Computed properties of Pb3SnNb2O9 (P-3m1)

This crystal was modelled from Ba3SrNb2O9 (P-3m1) by replacing Sr by Sn, then replacing Ba by Pb.

Method
PBEsol: plane-wave DFT (GPAW), gave the structure
PBE0: hybrid DFT (VASP), at the PBEsol geometry
SevenNet-l3i5: machine-learned potential, relaxed for itself

Computing times, on virtual CPUs of a shared server
Method | k-points | One run
PBEsol (GPAW) | 5×5×3 | 6.2 min on 2 CPUs
PBE0 (VASP) | 3×3×2 | not given
SevenNet-l3i5 | n/a | under 1 s on 1 CPU
One run is the wall time to compute the 15-atom cell from scratch, at fixed geometry with those k-points, plus any analysis of its bands, orbitals and charges, which differs between methods.

A machine-learned potential finds that this structure, once disturbed, distorts and gains at least 64 meV per atom. The PBE0 k-mesh misses a band edge, which was reached by a step of 0.38 eV along the PBEsol bands. Spin-orbit coupling is left out of the properties listed below, though the crystal holds Pb.

Structure
The crystal is trigonal (P-3m1). Its primitive cell in fractional coordinates:
a, b, c = 5.759, 5.759, 7.878 Å; α, β, γ = 90°, 90°, 120°
O 0.3335 0.1668 0.7156
O 0.8332 0.6665 0.7156
O 0.8332 0.1668 0.7156
O 0.6665 0.8332 0.2844
O 0.1668 0.3335 0.2844
O 0.1668 0.8332 0.2844
O 0.5 0 0
O 0.5 0.5 0
O 0 0.5 0
Sn 0 0 0.5
Nb 0.6667 0.3333 0.8192
Nb 0.3333 0.6667 0.1808
Pb 0 0 0
Pb 0.6667 0.3333 0.2354
Pb 0.3333 0.6667 0.7646

Properties
Method | Band gap (eV) | Formation energy (eV/atom) | Volume per atom (Å³) | Harmonic-mean hole mass (m_e)
PBEsol | 1.24 | −1.847 | 15.08 | 1.45
PBE0 | 2.77 | n/a | n/a | n/a
SevenNet-l3i5 | n/a | −1.740 | 15.99 | n/a

In PBEsol the gap is indirect; the valence edge is mainly O p and Sn s; the conduction edge is mainly Pb p and Nb d.

Stability
At 0 K, SevenNet-l3i5 finds it unstable, with imaginary vibration at the zone centre (down to 152i cm⁻¹).